Relaxed structures: PbCdTe2

One point defect at a time was put into PbCdTe2: Cd vacancy; Pb-on-Cd antisite; Pb vacancy. The perfect cell has 28 atoms. Its lattice was held, and the atoms relaxed.

A neutral Cd vacancy in PbCdTe2 (R-3m), 28-atom cell, relaxed in PBEsol (VASP):
{"group": "R-3", "cell": {"a": 11.658, "c": 21.474}, "sites": [["Cd", "18f", 0.0515, 0.2423, 0.6666], ["Pb", "3b", 0, 0, 0.5], ["Pb", "18f", 0.0409, 0.237, 0.1678], ["Te", "6c", 0, 0, 0.257], ["Te", "18f", 0.049, 0.2376, 0.4092], ["Te", "18f", 0.0503, 0.2429, 0.9235]]}

A neutral Pb vacancy in PbCdTe2 (R-3m), 28-atom cell, relaxed in PBEsol (VASP):
{"group": "R-3", "cell": {"a": 11.658, "c": 21.474}, "sites": [["Cd", "3b", 0, 0, 0.5], ["Cd", "18f", 0.0403, 0.2386, 0.1678], ["Pb", "18f", 0.0544, 0.244, 0.6683], ["Te", "6c", 0, 0, 0.2415], ["Te", "18f", 0.0395, 0.2363, 0.9075], ["Te", "18f", 0.048, 0.2346, 0.4218]]}
